Relaxed structures: Al2NP

Films of Al2NP with (11-20) faces were cut to different thicknesses. Each has the bulk's composition, and bare surfaces. Indices refer to the conventional cell of the ordered crystal (R3m). The in-plane lattice was held at the bulk's, and all atoms relaxed.

The (11-20) surface of Al2NP (R3m), 3.5 Å film, relaxed in r2SCAN (VASP):
8
Lattice="6.1197 -0.004 0 -1.9503 5.663 0 0 0 14.7347" pbc="T T F"
P -0.762 5.184 6.06
N 3.294 2.346 6.996
Al 2.965 0.578 7.114
Al 4.882 3.193 7.135
Al 5.857 0.362 7.599
Al 1.99 3.41 7.621
N 2.319 5.178 7.739
P 0.213 2.352 8.675

The (11-20) surface of Al2NP (R3m), 5.2 Å film, relaxed in r2SCAN (VASP):
12
Lattice="6.1197 -0.004 0 -1.9503 5.663 0 0 0 16.4695" pbc="T T F"
P -0.982 5.382 6.091
Al 4.855 3.179 6.62
N 3.267 2.344 6.767
Al 3.051 0.536 6.867
Al 5.996 0.147 8.235
P 0.198 2.433 8.235
Al 2.386 3.192 8.235
N 2.172 5.249 8.235
Al 3.051 0.536 9.602
N 3.267 2.344 9.702
Al 4.855 3.179 9.849
P -0.982 5.382 10.379

The (11-20) surface of Al2NP (R3m), 6.9 Å film, relaxed in r2SCAN (VASP):
16
Lattice="6.1197 -0.004 0 -1.9503 5.663 0 0 0 18.2042" pbc="T T F"
P -0.961 5.366 5.969
Al 4.835 3.22 6.706
Al 2.962 0.528 7.012
N 3.276 2.334 6.957
Al 5.951 0.194 7.987
N 2.187 5.262 8.196
P 0.146 2.453 8.303
Al 2.361 3.246 8.282
Al 3.336 0.414 9.922
P -0.829 5.284 9.901
N 3.162 2.43 10.008
Al 4.975 3.026 10.217
Al 1.987 3.36 11.192
N 2.301 5.165 11.248
Al 5.81 0.388 11.498
P 0.014 2.535 12.235

The (11-20) surface of Al2NP (R3m), 8.7 Å film, relaxed in r2SCAN (VASP):
20
Lattice="6.1197 -0.004 0 -1.9503 5.663 0 0 0 19.9389" pbc="T T F"
P -0.996 5.388 5.996
Al 4.786 3.22 6.632
N 3.252 2.33 6.967
Al 2.931 0.531 7.074
Al 5.942 0.204 8.039
P 0.168 2.463 8.136
Al 2.36 3.222 8.348
N 2.172 5.27 8.319
Al 3.363 0.408 9.969
N 3.187 2.468 9.969
Al 5.001 3.043 9.969
P -0.888 5.331 9.969
Al 2.36 3.222 11.591
N 2.172 5.27 11.62
P 0.168 2.463 11.803
Al 5.942 0.204 11.9
Al 2.931 0.531 12.865
N 3.252 2.33 12.972
Al 4.786 3.22 13.307
P -0.996 5.388 13.943

The (11-20) surface of Al2NP (R3m), 8.7 Å film, relaxed in PBEsol (VASP):
20
Lattice="6.146 0.0131 0 -1.9429 5.6415 0 0 0 19.9389" pbc="T T F"
P -1.003 5.383 5.976
Al 4.817 3.223 6.635
N 3.274 2.329 6.964
Al 2.914 0.532 7.096
Al 5.962 0.211 8.032
P 0.195 2.455 8.134
N 2.195 5.253 8.324
Al 2.392 3.226 8.353
Al 3.392 0.426 9.969
N 3.219 2.468 9.969
Al 5.041 3.046 9.969
P -0.867 5.326 9.969
Al 2.392 3.226 11.586
N 2.195 5.253 11.615
P 0.195 2.455 11.805
Al 5.962 0.211 11.906
Al 2.914 0.532 12.843
N 3.274 2.329 12.975
Al 4.817 3.223 13.304
P -1.003 5.383 13.963
